Relaxed structures: SnSi4C5

One point defect at a time was put into SnSi4C5: Si vacancy (site 4 of 4); Si interstitial; Cu interstitial. The perfect cell has 30 atoms. Its lattice was held, and the atoms relaxed.

SnSi4C5 (P3m1), relaxed in PBE (VASP):
{"group": "P3m1", "cell": {"a": 3.194, "c": 13.137}, "sites": [["C", "1a", 0, 0, 0.5289], ["C", "1a", 0, 0, 0.9586], ["C", "1b", "1/3", "2/3", 0.1498], ["C", "1b", "1/3", "2/3", 0.7681], ["C", "1c", "2/3", "1/3", 0.3412], ["Si", "1a", 0, 0, 0.388], ["Si", "1a", 0, 0, 0.8136], ["Si", "1b", "1/3", "2/3", 0.0054], ["Si", "1c", "2/3", "1/3", 0.1968], ["Sn", "1b", "1/3", "2/3", 0.5996]]}

A neutral Si vacancy (site 4 of 4) in SnSi4C5 (P3m1), 30-atom cell, spin-polarized, relaxed in PBE (VASP):
{"group": "P31m", "cell": {"a": 5.532, "c": 13.137}, "sites": [["C", "1a", 0, 0, 0.6452], ["C", "2b", "1/3", "2/3", 0.6577], ["C", "3c", 0, 0.3336, 0.2321], ["C", "3c", 0, 0.385, 0.855], ["C", "3c", 0, 0.6658, 0.4713], ["C", "3c", 0, 0.6688, 0.042], ["Si", "2b", "1/3", "2/3", 0.8009], ["Si", "3c", 0, 0.3333, 0.9943], ["Si", "3c", 0, 0.6667, 0.6138], ["Si", "3c", 0, 0.6674, 0.1865], ["Sn", "3c", 0, 0.3325, 0.3999]]}

A neutral Si interstitial in SnSi4C5 (P3m1), 30-atom cell, relaxed in PBE (VASP):
{"group": "P31m", "cell": {"a": 5.532, "c": 13.137}, "sites": [["C", "1a", 0, 0, 0.661], ["C", "2b", "1/3", "2/3", 0.6673], ["C", "3c", 0, 0.3306, 0.2118], ["C", "3c", 0, 0.3317, 0.8483], ["C", "3c", 0, 0.6658, 0.0311], ["C", "3c", 0, 0.6867, 0.4837], ["Si", "1a", 0, 0, 0.5125], ["Si", "1a", 0, 0, 0.8047], ["Si", "2b", "1/3", "2/3", 0.8086], ["Si", "3c", 0, 0.3321, 0.99], ["Si", "3c", 0, 0.6427, 0.6221], ["Si", "3c", 0, 0.6672, 0.173], ["Sn", "3c", 0, 0.3779, 0.3801]]}

A neutral Cu interstitial in SnSi4C5 (P3m1), 30-atom cell, relaxed in PBE (VASP):
{"group": "P31m", "cell": {"a": 5.532, "c": 13.137}, "sites": [["C", "1a", 0, 0, 0.6624], ["C", "2b", "1/3", "2/3", 0.6638], ["C", "3c", 0, 0.3331, 0.8504], ["C", "3c", 0, 0.3382, 0.2245], ["C", "3c", 0, 0.6638, 0.4802], ["C", "3c", 0, 0.6661, 0.0369], ["Cu", "1a", 0, 0, 0.282], ["Si", "1a", 0, 0, 0.8051], ["Si", "2b", "1/3", "2/3", 0.8058], ["Si", "3c", 0, 0.3327, 0.992], ["Si", "3c", 0, 0.6536, 0.1782], ["Si", "3c", 0, 0.6648, 0.6197], ["Sn", "3c", 0, 0.3342, 0.4107]]}
